Relaxed structures: InI

In InI, one In atom in 14 was replaced by Zn or Cd. All runs used one cell of 28 atoms, in which the atoms and the lattice relaxed.

InI (C2/c), relaxed in r2SCAN (VASP):
{"group": "C2/c", "cell": {"a": 4.875, "b": 12.905, "c": 4.82, "beta": 90.01}, "sites": [["I", "4e", 0, 0.1468, 0.25], ["In", "4e", 0, 0.3967, 0.25]]}

InI (started in C2/c), relaxed in PBEsol (VASP):
{"group": "Cmcm", "cell": {"a": 4.729, "b": 12.5, "c": 4.697}, "sites": [["I", "4c", 0, 0.1452, 0.25], ["In", "4c", 0, 0.4023, 0.25]]}

InI (started in C2/c), relaxed in LDA (SIESTA):
{"group": "Cmcm", "cell": {"a": 4.665, "b": 12.311, "c": 4.639}, "sites": [["I", "4c", 0, 0.1448, 0.25], ["In", "4c", 0, 0.4037, 0.25]]}

Zn substituting for In in InI (C2/c), 1 in 14, relaxed in r2SCAN (VASP):
28
Lattice="7.4412 -6.3964 -4.5935 -7.4412 -6.3964 4.5935 -9.9317 0 -4.6096" pbc="T T T"
I -7.466 -8.339 -5.766
Zn -0.005 -4.868 -5.75
I -2.501 -8.343 -5.749
In -5.073 -5.094 -5.719
In -0.069 -7.14 -3.834
In -10.035 -7.752 -3.491
In -5.024 -7.766 -3.512
I -2.506 -4.584 -3.497
I 2.489 -4.561 -3.497
I -9.941 -10.958 -3.411
I -4.946 -10.981 -3.41
In 4.96 -7.715 -3.446
I -7.479 -4.534 -3.431
In -7.383 -0.744 -3.073
In -2.379 -11.49 -1.188
I -7.447 -8.526 -1.157
I -2.448 -8.301 -1.183
In -5.028 -5.177 -1.178
In -14.954 -5.11 -1.238
I -4.951 -1.947 -1.158
I -12.445 -8.301 -1.131
In -9.865 -5.177 -1.136
In 0.061 -5.11 -1.076
I 0.014 -1.943 -1.141
I -2.481 -4.585 1.148
I -7.414 -4.534 1.117
In -9.869 -7.766 1.198
In -4.858 -7.752 1.177

Zn substituting for In in InI (C2/c), 1 in 14, relaxed in PBEsol (VASP):
28
Lattice="7.2334 -6.2208 -4.4817 -7.2334 -6.2208 4.4817 -9.646 0 -4.4838" pbc="T T T"
I -7.273 -8.056 -5.629
I -2.48 -8.101 -5.593
In -4.931 -4.985 -5.578
Zn -0.001 -4.822 -5.603
In -0.018 -7.1 -3.676
In -9.706 -7.477 -3.362
In -4.887 -7.495 -3.394
In 4.822 -7.431 -3.361
I -2.389 -4.474 -3.429
I 2.403 -4.446 -3.436
I -9.638 -10.667 -3.288
I -4.846 -10.695 -3.296
I -7.267 -4.376 -3.313
In -7.217 -0.879 -3.049
I -2.371 -8.031 -1.174
In -4.822 -5.064 -1.158
In -2.304 -11.206 -1.147
I -7.234 -8.218 -1.122
I -12.097 -8.031 -1.069
In -9.646 -5.064 -1.085
In -14.496 -5.019 -1.145
In 0.027 -5.019 -1.098
I -4.755 -1.88 -1.132
I 0.038 -1.835 -1.096
In -4.763 -7.477 1.118
I -2.411 -4.461 1.12
I -7.201 -4.376 1.07
In -9.581 -7.495 1.151

Zn substituting for In in InI (C2/c), 1 in 14, relaxed in LDA (SIESTA):
28
Lattice="7.1678 -6.121 -4.398 -7.1678 -6.121 4.398 -9.5585 0 -4.3998" pbc="T T T"
I -2.482 -7.968 -5.476
I -7.23 -7.909 -5.534
In -4.916 -4.906 -5.478
Zn -0.001 -4.82 -5.498
In 0.001 -7.023 -3.605
I -2.349 -4.412 -3.404
I 2.367 -4.378 -3.416
In -4.869 -7.36 -3.328
In -9.615 -7.332 -3.277
In 4.779 -7.303 -3.299
I -9.536 -10.499 -3.183
I -4.82 -10.533 -3.195
I -7.22 -4.267 -3.231
In -7.17 -0.902 -2.994
I -2.335 -7.876 -1.175
In -4.753 -4.995 -1.159
In -2.253 -11.027 -1.121
I -7.169 -8.109 -1.1
In -14.362 -4.958 -1.102
In 0.025 -4.958 -1.099
I -4.687 -1.847 -1.123
I 0.06 -1.788 -1.065
I -12.002 -7.876 -1.026
In -9.584 -4.995 -1.042
I -7.118 -4.267 1.03
In -9.468 -7.36 1.127
In -4.722 -7.332 1.076
I -2.389 -4.389 1.099

Cd substituting for In in InI (C2/c), 1 in 14, relaxed in r2SCAN (VASP):
28
Lattice="7.4094 -6.4148 -4.6642 -7.4094 -6.4148 4.6642 -9.8843 0 -4.6721" pbc="T T T"
I -7.439 -8.311 -5.851
I -2.547 -8.37 -5.816
In -5.038 -5.077 -5.807
Cd -0.003 -5.023 -5.835
In -0.019 -7.521 -3.765
I -2.444 -4.576 -3.56
I 2.469 -4.557 -3.556
In -5.016 -7.758 -3.521
In -9.94 -7.747 -3.516
In 4.939 -7.725 -3.498
I -7.446 -4.485 -3.456
I -9.883 -10.972 -3.449
I -4.971 -10.991 -3.445
In -7.396 -1.106 -3.24
In -2.376 -11.492 -1.198
I -7.412 -8.381 -1.17
I -2.43 -8.292 -1.208
In -4.938 -5.162 -1.194
In -14.842 -5.103 -1.188
In 0.018 -5.103 -1.153
I -4.868 -1.955 -1.189
I 0.024 -1.896 -1.154
I -12.394 -8.292 -1.132
In -9.886 -5.162 -1.146
I -7.378 -4.485 1.115
In -9.808 -7.758 1.18
In -4.884 -7.747 1.175
I -2.47 -4.566 1.166

Cd substituting for In in InI (C2/c), 1 in 14, relaxed in PBEsol (VASP):
28
Lattice="7.2261 -6.236 -4.5299 -7.2261 -6.236 4.5299 -9.6363 0 -4.5321" pbc="T T T"
I -7.26 -8.064 -5.684
I -2.478 -8.12 -5.655
Cd -0.001 -4.898 -5.664
In -4.904 -4.997 -5.643
In -0.006 -7.282 -3.621
I -9.643 -10.679 -3.35
I -4.831 -10.701 -3.354
In -9.688 -7.47 -3.394
In -4.877 -7.488 -3.423
In 4.817 -7.451 -3.397
I -2.397 -4.464 -3.443
I -7.256 -4.39 -3.36
I 2.416 -4.443 -3.447
In -7.221 -1.046 -3.177
In -2.324 -11.233 -1.155
I -2.378 -8.04 -1.174
In -4.802 -5.06 -1.161
I -7.227 -8.096 -1.134
I -12.075 -8.04 -1.093
In -9.652 -5.06 -1.106
In -14.47 -5.034 -1.135
In 0.016 -5.034 -1.132
I -4.749 -1.884 -1.142
I 0.032 -1.828 -1.113
In -4.766 -7.47 1.127
I -2.409 -4.459 1.132
I -7.197 -4.39 1.093
In -9.577 -7.488 1.156

Cd substituting for In in InI (C2/c), 1 in 14, relaxed in LDA (SIESTA):
28
Lattice="7.1546 -6.1399 -4.4462 -7.1546 -6.1399 4.4462 -9.5403 0 -4.4474" pbc="T T T"
I -7.195 -7.93 -5.583
Cd 0 -4.891 -5.558
I -2.458 -7.979 -5.542
In -4.854 -4.928 -5.541
In 0.002 -7.17 -3.542
In -4.839 -7.361 -3.355
I -2.363 -4.4 -3.395
I 2.387 -4.378 -3.399
I -9.542 -10.518 -3.272
I -4.792 -10.539 -3.276
In -9.584 -7.344 -3.317
In 4.77 -7.325 -3.335
I -7.191 -4.31 -3.289
In -7.158 -1.03 -3.129
I -2.348 -7.901 -1.17
In -4.744 -4.984 -1.153
In -2.302 -11.067 -1.13
I -7.155 -8.005 -1.112
I -11.962 -7.901 -1.055
In -14.325 -4.969 -1.106
In -9.566 -4.984 -1.072
In 0.015 -4.969 -1.119
I -4.697 -1.839 -1.129
I 0.04 -1.79 -1.088
In -9.471 -7.361 1.131
In -4.726 -7.344 1.092
I -2.385 -4.39 1.112
I -7.119 -4.31 1.065
